Relaxed structures: VSn2S6

In a sheet of VSn2S6, every Sn atom was replaced by Mo or Hf. Each began in the structure of VSn2S6, and the atoms and the in-plane lattice relaxed within its symmetry.

A sheet of VSn2S6, spin-polarized, unstable to distortion according to a learned potential, relaxed in PBE (VASP):
9
Lattice="3.561 0 0 -1.7805 9.4905 0 0 0 16.0227" pbc="T T F"
S 1.781 2.042 6.498
S 0 5.37 6.62
S 1.781 8.237 6.624
Sn 0 3.164 7.955
V 1.781 6.289 8.011
Sn 0 9.415 8.068
S 1.781 4.341 9.399
S 0 7.209 9.403
S 0 1.046 9.525

A sheet of VMo2S6, spin-polarized, unstable to distortion according to a learned potential, relaxed in PBE (VASP):
9
Lattice="3.184 0 0 -1.592 8.4952 0 0 0 16.0008" pbc="T T F"
S 1.592 1.848 6.29
S 0 4.679 6.565
S 1.592 7.537 6.591
Mo 0 2.537 7.949
V 1.592 5.63 8
Mo 1.592 0.227 8.052
S 1.592 3.722 9.41
S 0 6.58 9.435
S 0 0.916 9.711

A sheet of VHf2S6, spin-polarized, relaxed in PBE (VASP):
9
Lattice="3.5332 0 0 -1.7666 9.154 0 0 0 16.0491" pbc="T T F"
S 1.767 1.987 6.54
S 0 5.18 6.628
S 1.767 7.998 6.584
Hf 0 3.076 7.999
V 1.767 6.066 8.025
Hf 0 9.056 8.05
S 0 6.952 9.421
S 0 0.992 9.509
S 1.767 4.135 9.465

A sheet of VMo2S6, held on the lattice of VSn2S6, spin-polarized, relaxed in PBE (VASP):
9
Lattice="3.5614 0 0 -1.7807 9.4906 0 0 0 16.0227" pbc="T T F"
S 1.781 2.103 6.399
S 1.781 8.557 6.847
S 0 5.161 6.857
Mo 0 2.71 7.963
V 1.781 6.289 8.011
Mo 1.781 0.378 8.06
S 1.781 4.022 9.176
S 0 7.418 9.166
S 0 0.985 9.623
